Relaxed structures: YSc2AlN4

In YSc2AlN4, one N atom in 16 (next to 1 Al, 4 Sc and 1 Y) was replaced by Si, P or Se. All runs used one cell of 32 atoms, in which the atoms and the lattice relaxed.

YSc2AlN4 (Cmmm), relaxed in r2SCAN+SOC:
{"group": "Cmmm", "cell": {"a": 6.334, "b": 9.068, "c": 3.179}, "sites": [["Al", "2b", 0, 0.5, 0], ["N", "4h", 0.2263, 0.5, 0.5], ["N", "4i", 0, 0.2587, 0], ["Sc", "4f", 0.25, 0.25, 0.5], ["Y", "2a", 0, 0, 0]]}

Si substituting for N (next to 1 Al, 4 Sc and 1 Y) in YSc2AlN4 (Cmmm), 1 in 16, relaxed in r2SCAN:
{"group": "Fmm2", "cell": {"a": 6.422, "b": 12.757, "c": 18.904}, "sites": [["Al", "4a", 0, 0, 0.2688], ["Al", "4a", 0, 0, 0.7648], ["Al", "8c", 0, 0.2491, 0.9882], ["N", "4a", 0, 0, 0.3723], ["N", "4a", 0, 0, 0.618], ["N", "4a", 0, 0, 0.8739], ["N", "8c", 0, 0.2484, 0.1232], ["N", "8c", 0, 0.2491, 0.3805], ["N", "16e", 0.2398, 0.1148, 0.7596], ["N", "16e", 0.2496, 0.1391, 0.4972], ["Sc", "16e", 0.2297, 0.1335, 0.6162], ["Sc", "16e", 0.2481, 0.1269, 0.8738], ["Si", "4a", 0, 0, 0.1425], ["Y", "4a", 0, 0, 0.4954], ["Y", "4a", 0, 0, 0.9948], ["Y", "8c", 0, 0.2453, 0.2493]]}

Si substituting for N (next to 1 Al, 4 Sc and 1 Y) in YSc2AlN4 (Cmmm), 1 in 16, relaxed in PBEsol:
{"group": "Fmm2", "cell": {"a": 6.41, "b": 12.755, "c": 18.409}, "sites": [["Al", "4a", 0, 0, 0.2691], ["Al", "4a", 0, 0, 0.7545], ["Al", "8c", 0, 0.2489, 0.9928], ["N", "4a", 0, 0, 0.3733], ["N", "4a", 0, 0, 0.6257], ["N", "4a", 0, 0, 0.8722], ["N", "8c", 0, 0.2491, 0.1206], ["N", "8c", 0, 0.2495, 0.3798], ["N", "16e", 0.2427, 0.1151, 0.7557], ["N", "16e", 0.2493, 0.1378, 0.498], ["Sc", "16e", 0.2307, 0.1339, 0.6188], ["Sc", "16e", 0.2471, 0.1268, 0.8742], ["Si", "4a", 0, 0, 0.141], ["Y", "4a", 0, 0, 0.4979], ["Y", "4a", 0, 0, 0.9946], ["Y", "8c", 0, 0.2453, 0.2494]]}

Si substituting for N (next to 1 Al, 4 Sc and 1 Y) in YSc2AlN4 (Cmmm), 1 in 16, relaxed in r2SCAN+SOC:
{"group": "Fmm2", "cell": {"a": 6.423, "b": 12.764, "c": 18.88}, "sites": [["Al", "4a", 0, 0, 0.2687], ["Al", "4a", 0, 0, 0.7643], ["Al", "8c", 0, 0.2491, 0.9884], ["N", "4a", 0, 0, 0.3723], ["N", "4a", 0, 0, 0.6183], ["N", "4a", 0, 0, 0.8738], ["N", "8c", 0, 0.2486, 0.1231], ["N", "8c", 0, 0.2491, 0.3805], ["N", "16e", 0.24, 0.1148, 0.7594], ["N", "16e", 0.2496, 0.1391, 0.4972], ["Sc", "16e", 0.2298, 0.1336, 0.6164], ["Sc", "16e", 0.2481, 0.1269, 0.8738], ["Si", "4a", 0, 0, 0.1423], ["Y", "4a", 0, 0, 0.4956], ["Y", "4a", 0, 0, 0.9949], ["Y", "8c", 0, 0.2453, 0.2492]]}

P substituting for N (next to 1 Al, 4 Sc and 1 Y) in YSc2AlN4 (Cmmm), 1 in 16, relaxed in r2SCAN:
{"group": "Fmm2", "cell": {"a": 6.45, "b": 12.811, "c": 18.48}, "sites": [["Al", "4a", 0, 0, 0.2643], ["Al", "4a", 0, 0, 0.7577], ["Al", "8c", 0, 0.2493, 0.9928], ["N", "4a", 0, 0, 0.3712], ["N", "4a", 0, 0, 0.6238], ["N", "4a", 0, 0, 0.8715], ["N", "8c", 0, 0.2495, 0.3806], ["N", "8c", 0, 0.25, 0.6219], ["N", "16e", 0.2427, 0.1153, 0.7559], ["N", "16e", 0.2495, 0.1377, 0.4983], ["P", "4a", 0, 0, 0.1371], ["Sc", "16e", 0.2325, 0.1319, 0.6201], ["Sc", "16e", 0.2482, 0.1264, 0.8738], ["Y", "4a", 0, 0, 0.4973], ["Y", "4a", 0, 0, 0.9948], ["Y", "8c", 0, 0.2464, 0.2497]]}

P substituting for N (next to 1 Al, 4 Sc and 1 Y) in YSc2AlN4 (Cmmm), 1 in 16, relaxed in PBEsol:
{"group": "Fmm2", "cell": {"a": 6.421, "b": 12.73, "c": 18.319}, "sites": [["Al", "4a", 0, 0, 0.2449], ["Al", "4a", 0, 0, 0.7355], ["Al", "8c", 0, 0.2491, 0.0057], ["N", "4a", 0, 0, 0.1288], ["N", "4a", 0, 0, 0.3743], ["N", "4a", 0, 0, 0.6281], ["N", "8c", 0, 0.2495, 0.6198], ["N", "8c", 0, 0.2496, 0.8789], ["N", "16e", 0.2436, 0.1156, 0.245], ["N", "16e", 0.2495, 0.1372, 0.5013], ["P", "4a", 0, 0, 0.863], ["Sc", "16e", 0.2327, 0.1319, 0.3796], ["Sc", "16e", 0.248, 0.1264, 0.1261], ["Y", "4a", 0, 0, 0.0054], ["Y", "4a", 0, 0, 0.5023], ["Y", "8c", 0, 0.2465, 0.7503]]}

P substituting for N (next to 1 Al, 4 Sc and 1 Y) in YSc2AlN4 (Cmmm), 1 in 16, relaxed in r2SCAN+SOC:
{"group": "Fmm2", "cell": {"a": 6.449, "b": 12.808, "c": 18.491}, "sites": [["Al", "4a", 0, 0, 0.2643], ["Al", "4a", 0, 0, 0.7579], ["Al", "8c", 0, 0.2493, 0.9927], ["N", "4a", 0, 0, 0.3712], ["N", "4a", 0, 0, 0.6236], ["N", "4a", 0, 0, 0.8715], ["N", "8c", 0, 0.2495, 0.3806], ["N", "8c", 0, 0.25, 0.622], ["N", "16e", 0.2427, 0.1152, 0.7559], ["N", "16e", 0.2496, 0.1377, 0.4983], ["P", "4a", 0, 0, 0.1372], ["Sc", "16e", 0.2325, 0.1319, 0.62], ["Sc", "16e", 0.2483, 0.1264, 0.8738], ["Y", "4a", 0, 0, 0.4973], ["Y", "4a", 0, 0, 0.9948], ["Y", "8c", 0, 0.2465, 0.2497]]}

Se substituting for N (next to 1 Al, 4 Sc and 1 Y) in YSc2AlN4 (Cmmm), 1 in 16, relaxed in r2SCAN:
{"group": "Fmm2", "cell": {"a": 6.444, "b": 12.825, "c": 18.542}, "sites": [["Al", "4a", 0, 0, 0.2682], ["Al", "4a", 0, 0, 0.7578], ["Al", "8c", 0, 0.2486, 0.9917], ["N", "4a", 0, 0, 0.3722], ["N", "4a", 0, 0, 0.6235], ["N", "4a", 0, 0, 0.8708], ["N", "8c", 0, 0.2485, 0.1218], ["N", "8c", 0, 0.2497, 0.3806], ["N", "16e", 0.2453, 0.114, 0.7551], ["N", "16e", 0.2495, 0.138, 0.9984], ["Sc", "16e", 0.2281, 0.1343, 0.6196], ["Sc", "16e", 0.2487, 0.1266, 0.8743], ["Se", "4a", 0, 0, 0.1377], ["Y", "4a", 0, 0, 0.4975], ["Y", "4a", 0, 0, 0.9925], ["Y", "8c", 0, 0.2471, 0.251]]}

Se substituting for N (next to 1 Al, 4 Sc and 1 Y) in YSc2AlN4 (Cmmm), 1 in 16, relaxed in PBEsol:
{"group": "Fmm2", "cell": {"a": 6.419, "b": 12.75, "c": 18.369}, "sites": [["Al", "4a", 0, 0, 0.2449], ["Al", "4a", 0, 0, 0.7319], ["Al", "8c", 0, 0.2486, 0.0067], ["N", "4a", 0, 0, 0.1296], ["N", "4a", 0, 0, 0.3746], ["N", "4a", 0, 0, 0.6271], ["N", "8c", 0, 0.2482, 0.8791], ["N", "8c", 0, 0.2497, 0.6198], ["N", "16e", 0.2459, 0.1145, 0.2459], ["N", "16e", 0.2496, 0.1374, 0.0013], ["Sc", "16e", 0.2285, 0.1341, 0.3798], ["Sc", "16e", 0.2484, 0.1265, 0.1256], ["Se", "4a", 0, 0, 0.8626], ["Y", "4a", 0, 0, 0.0075], ["Y", "4a", 0, 0, 0.502], ["Y", "8c", 0, 0.247, 0.7491]]}

Se substituting for N (next to 1 Al, 4 Sc and 1 Y) in YSc2AlN4 (Cmmm), 1 in 16, relaxed in r2SCAN+SOC:
{"group": "Fmm2", "cell": {"a": 6.443, "b": 12.825, "c": 18.548}, "sites": [["Al", "4a", 0, 0, 0.2682], ["Al", "4a", 0, 0, 0.758], ["Al", "8c", 0, 0.2485, 0.9916], ["N", "4a", 0, 0, 0.3722], ["N", "4a", 0, 0, 0.6233], ["N", "4a", 0, 0, 0.8708], ["N", "8c", 0, 0.2485, 0.1218], ["N", "8c", 0, 0.2497, 0.3806], ["N", "16e", 0.2452, 0.114, 0.7551], ["N", "16e", 0.2495, 0.1381, 0.9984], ["Sc", "16e", 0.2281, 0.1343, 0.6196], ["Sc", "16e", 0.2487, 0.1266, 0.8743], ["Se", "4a", 0, 0, 0.1377], ["Y", "4a", 0, 0, 0.4974], ["Y", "4a", 0, 0, 0.9925], ["Y", "8c", 0, 0.2471, 0.251]]}
